TmMn2Si (P63/mmc)

The starting structure is that of YRh2Si (P63/mmc), with Y replaced by Tm, and Rh replaced by Mn.

VASP relaxed the atoms and the lattice in PBE, with PBE PAW potentials (Si, Mn_pv, Tm_3), a 520 eV cutoff, Gaussian smearing of 0.1 eV and 6×6×2 k-points along the computed cell's own vectors. The spins are collinear and spin–orbit coupling is left out, so no moment has an orbital part. An atom's moment is the part within a sphere round it, so the atoms' moments needn't add up to the cell's. In a test, such moments on V to Ni lay typically 0.2 to 0.4 μB from measured ordered moments. In a test, a search of spin orders like the one below ended with antiparallel spins for three in four known antiferromagnets, and with parallel ones for seven in eight ferromagnets.

Computing times, on virtual CPUs of a shared server
Method | k-points | Work | Runs | Total CPU time
PBE (VASP) | 6×6×2 | 1 cell of 24 atoms, relaxed | 5 | 5.9 h
A total includes any relaxation, mostly from another method's geometry, and further runs for band edges, spin states, other properties or references, whose cells and meshes can differ.

The 4f electrons of Tm are frozen in the core, as in Tm³⁺, so no computed moment includes theirs. By Hund's rules the free ion has 7 μB, from spin and orbit together, and a crystal's field can lower that. The PBE formation energy is against the pure elements, each relaxed by the same method, and has no fitted corrections. In a test on known compounds, such values lay typically 0.05 eV per atom from measured enthalpies, and over 0.18 in one case of ten. It doesn't show whether the crystal is stable against other compounds.

The crystal is hexagonal, P63/mmc (No. 194), with a = 5.216 Å, c = 15.685 Å. These and the sites are of the conventional cell, and the computed one has 24 atoms.

Element | Site | Position | Spin moment in PBE, without the 4f electrons of Tm (μB)
Si | 2d | 2/3, 1/3, 1/4 | −0.09
Si | 2a | 0, 0, 0 | −0.07
Si | 2b | 0, 0, 1/4 | −0.08
Mn | 12k | 0.3360, 0.1680, 0.1290 | 2.00
Tm | 4f | 1/3, 2/3, 0.0393 | −0.20
Tm | 2c | 1/3, 2/3, 1/4 | −0.34

Net spin moment of the 24-atom cell, without the 4f electrons of Tm: PBE gives 22.45 μB
Formation energy: PBE gives −0.338 eV/atom
Volume: PBE gives 15.40 Å³ per atom

In PBE the state given has parallel spins, and no gap or one of under 0.1 eV. Its spins started with sizes of 4 μB on Mn. The crystal was first relaxed from a start with parallel spins, and two other patterns of signs were then tried at that geometry. The first state is the one given. The nearest other had antiparallel spins that cancel, and lay 3 meV per atom of Mn above it. So small a difference leaves the true order open. The relaxation kept the symmetry of the atoms and their starting spins. Any distortions of under 0.02 Å were then averaged out.